Relaxed structures: Pt2Te

In Pt2Te, every Pt atom was replaced by Ni, Ru, Pd or Ir. Each began in the structure of Pt2Te, and the atoms and the lattice relaxed within its symmetry.

Pt2Te (P63/mmc), relaxed in r2SCAN (our DFT code):
{"group": "P6_3/mmc", "cell": {"a": 3.909, "c": 8.869}, "sites": [["Pt", "4f", "1/3", "2/3", 0.0843], ["Te", "2b", 0, 0, 0.25]]}

Pt2Te (P63/mmc), relaxed in PBEsol (our DFT code):
{"group": "P6_3/mmc", "cell": {"a": 3.91, "c": 8.686}, "sites": [["Pt", "4f", "1/3", "2/3", 0.0848], ["Te", "2b", 0, 0, 0.25]]}

Pt2Te (P63/mmc), relaxed in MS0 (VASP):
{"group": "P6_3/mmc", "cell": {"a": 3.892, "c": 8.627}, "sites": [["Pt", "4f", "1/3", "2/3", 0.0852], ["Te", "2b", 0, 0, 0.25]]}

Pt2Te (P63/mmc), relaxed in HSE06 (our DFT code):
{"group": "P6_3/mmc", "cell": {"a": 3.895, "c": 8.795}, "sites": [["Pt", "4f", "1/3", "2/3", 0.0848], ["Te", "2b", 0, 0, 0.25]]}

Ni2Te (P63/mmc), unstable to distortion according to a learned potential, relaxed in r2SCAN (our DFT code):
{"group": "P6_3/mmc", "cell": {"a": 3.762, "c": 7.595}, "sites": [["Ni", "4f", "1/3", "2/3", 0.0791], ["Te", "2b", 0, 0, 0.25]]}

Ni2Te (P63/mmc), unstable to distortion according to a learned potential, relaxed in PBEsol (our DFT code):
{"group": "P6_3/mmc", "cell": {"a": 3.758, "c": 7.411}, "sites": [["Ni", "4f", "1/3", "2/3", 0.0771], ["Te", "2b", 0, 0, 0.25]]}

Ni2Te (P63/mmc), unstable to distortion according to a learned potential, relaxed in MS0 (VASP):
{"group": "P6_3/mmc", "cell": {"a": 3.71, "c": 7.561}, "sites": [["Ni", "4f", "1/3", "2/3", 0.0783], ["Te", "2b", 0, 0, 0.25]]}

Ni2Te (P63/mmc), unstable to distortion according to a learned potential, relaxed in HSE06 (our DFT code):
{"group": "P6_3/mmc", "cell": {"a": 3.74, "c": 7.598}, "sites": [["Ni", "4f", "1/3", "2/3", 0.0798], ["Te", "2b", 0, 0, 0.25]]}

Ru2Te (P63/mmc), relaxed in PBEsol (our DFT code):
{"group": "P6_3/mmc", "cell": {"a": 4.066, "c": 7.254}, "sites": [["Ru", "4f", "1/3", "2/3", 0.0646], ["Te", "2b", 0, 0, 0.25]]}

Ru2Te (P63/mmc), relaxed in MS0 (VASP):
{"group": "P6_3/mmc", "cell": {"a": 4.07, "c": 7.246}, "sites": [["Ru", "4f", "1/3", "2/3", 0.0663], ["Te", "2b", 0, 0, 0.25]]}

Ru2Te (P63/mmc), relaxed in HSE06 (our DFT code):
{"group": "P6_3/mmc", "cell": {"a": 4.061, "c": 7.243}, "sites": [["Ru", "4f", "1/3", "2/3", 0.0667], ["Te", "2b", 0, 0, 0.25]]}

Pd2Te (P63/mmc), relaxed in r2SCAN (our DFT code):
{"group": "P6_3/mmc", "cell": {"a": 3.954, "c": 8.654}, "sites": [["Pd", "4f", "1/3", "2/3", 0.0842], ["Te", "2b", 0, 0, 0.25]]}

Pd2Te (P63/mmc), relaxed in PBEsol (our DFT code):
{"group": "P6_3/mmc", "cell": {"a": 3.932, "c": 8.482}, "sites": [["Pd", "4f", "1/3", "2/3", 0.0845], ["Te", "2b", 0, 0, 0.25]]}

Pd2Te (P63/mmc), relaxed in MS0 (VASP):
{"group": "P6_3/mmc", "cell": {"a": 3.9, "c": 8.603}, "sites": [["Pd", "4f", "1/3", "2/3", 0.0855], ["Te", "2b", 0, 0, 0.25]]}

Pd2Te (P63/mmc), relaxed in HSE06 (our DFT code):
{"group": "P6_3/mmc", "cell": {"a": 3.926, "c": 8.657}, "sites": [["Pd", "4f", "1/3", "2/3", 0.0848], ["Te", "2b", 0, 0, 0.25]]}

Ir2Te (P63/mmc), relaxed in PBEsol (our DFT code):
{"group": "P6_3/mmc", "cell": {"a": 4.029, "c": 7.809}, "sites": [["Ir", "4f", "1/3", "2/3", 0.0784], ["Te", "2b", 0, 0, 0.25]]}

Ir2Te (P63/mmc), relaxed in MS0 (VASP):
{"group": "P6_3/mmc", "cell": {"a": 4.008, "c": 7.78}, "sites": [["Ir", "4f", "1/3", "2/3", 0.0791], ["Te", "2b", 0, 0, 0.25]]}

Ir2Te (P63/mmc), relaxed in HSE06 (our DFT code):
{"group": "P6_3/mmc", "cell": {"a": 4.019, "c": 7.853}, "sites": [["Ir", "4f", "1/3", "2/3", 0.0813], ["Te", "2b", 0, 0, 0.25]]}

Ir2Te (P63/mmc), held on the lattice of Pt2Te, relaxed in r2SCAN (our DFT code):
{"group": "P6_3/mmc", "cell": {"a": 3.909, "c": 8.871}, "sites": [["Ir", "4f", "1/3", "2/3", 0.0851], ["Te", "2b", 0, 0, 0.25]]}

Ir2Te (P63/mmc), held on the lattice of Pt2Te, relaxed in PBEsol (our DFT code):
{"group": "P6_3/mmc", "cell": {"a": 3.91, "c": 8.686}, "sites": [["Ir", "4f", "1/3", "2/3", 0.0812], ["Te", "2b", 0, 0, 0.25]]}

Ir2Te (P63/mmc), held on the lattice of Pt2Te, relaxed in MS0 (VASP):
{"group": "P6_3/mmc", "cell": {"a": 3.892, "c": 8.627}, "sites": [["Ir", "4f", "1/3", "2/3", 0.0836], ["Te", "2b", 0, 0, 0.25]]}

Ir2Te (P63/mmc), held on the lattice of Pt2Te, relaxed in HSE06 (our DFT code):
{"group": "P6_3/mmc", "cell": {"a": 3.894, "c": 8.799}, "sites": [["Ir", "4f", "1/3", "2/3", 0.0894], ["Te", "2b", 0, 0, 0.25]]}
